Relaxed structures: CaSc2O4

In CaSc2O4, every Ca atom was replaced by Mg, Zn or Sr. Each began in the structure of CaSc2O4, and the atoms and the lattice relaxed within its symmetry.

CaSc2O4 (Fd-3m), relaxed in BLYP (SIESTA):
{"group": "Fd-3m", "origin": 2, "cell": {"a": 9.222}, "sites": [["Ca", "8a", 0.125, 0.125, 0.125], ["O", "32e", 0.0163, 0.0163, 0.7337], ["Sc", "16d", 0, 0, 0.5]]}

MgSc2O4 (Fd-3m), relaxed in r2SCAN (our DFT code):
{"group": "Fd-3m", "origin": 2, "cell": {"a": 8.746}, "sites": [["Mg", "8a", 0.125, 0.125, 0.125], ["O", "32e", 0.0088, 0.0088, 0.7412], ["Sc", "16d", 0, 0, 0.5]]}

MgSc2O4 (Fd-3m), relaxed in BLYP (SIESTA):
{"group": "Fd-3m", "origin": 2, "cell": {"a": 8.908}, "sites": [["Mg", "8a", 0.125, 0.125, 0.125], ["O", "32e", 0.0095, 0.0095, 0.7405], ["Sc", "16d", 0, 0, 0.5]]}

ZnSc2O4 (Fd-3m), relaxed in r2SCAN (our DFT code):
{"group": "Fd-3m", "origin": 2, "cell": {"a": 8.727}, "sites": [["O", "32e", 0.0087, 0.0087, 0.7413], ["Sc", "16d", 0, 0, 0.5], ["Zn", "8a", 0.125, 0.125, 0.125]]}

ZnSc2O4 (Fd-3m), relaxed in BLYP (SIESTA):
{"group": "Fd-3m", "origin": 2, "cell": {"a": 8.892}, "sites": [["O", "32e", 0.0097, 0.0097, 0.7403], ["Sc", "16d", 0, 0, 0.5], ["Zn", "8a", 0.125, 0.125, 0.125]]}

SrSc2O4 (Fd-3m), relaxed in r2SCAN (our DFT code):
{"group": "Fd-3m", "origin": 2, "cell": {"a": 9.256}, "sites": [["O", "32e", 0.0201, 0.0201, 0.7299], ["Sc", "16d", 0, 0, 0.5], ["Sr", "8a", 0.125, 0.125, 0.125]]}

SrSc2O4 (Fd-3m), relaxed in BLYP (SIESTA):
{"group": "Fd-3m", "origin": 2, "cell": {"a": 9.424}, "sites": [["O", "32e", 0.0202, 0.0202, 0.7298], ["Sc", "16d", 0, 0, 0.5], ["Sr", "8a", 0.125, 0.125, 0.125]]}

SrSc2O4 (Fd-3m), held on the lattice of CaSc2O4, relaxed in r2SCAN (our DFT code):
{"group": "Fd-3m", "origin": 2, "cell": {"a": 9.068}, "sites": [["O", "32e", 0.0195, 0.0195, 0.7305], ["Sc", "16d", 0, 0, 0.5], ["Sr", "8a", 0.125, 0.125, 0.125]]}

SrSc2O4 (Fd-3m), held on the lattice of CaSc2O4, relaxed in PBEsol (our DFT code):
{"group": "Fd-3m", "origin": 2, "cell": {"a": 9.021}, "sites": [["O", "32e", 0.0194, 0.0194, 0.7306], ["Sc", "16d", 0, 0, 0.5], ["Sr", "8a", 0.125, 0.125, 0.125]]}

SrSc2O4 (Fd-3m), held on the lattice of CaSc2O4, relaxed in BLYP (SIESTA):
{"group": "Fd-3m", "origin": 2, "cell": {"a": 9.222}, "sites": [["O", "32e", 0.0197, 0.0197, 0.7303], ["Sc", "16d", 0, 0, 0.5], ["Sr", "8a", 0.125, 0.125, 0.125]]}
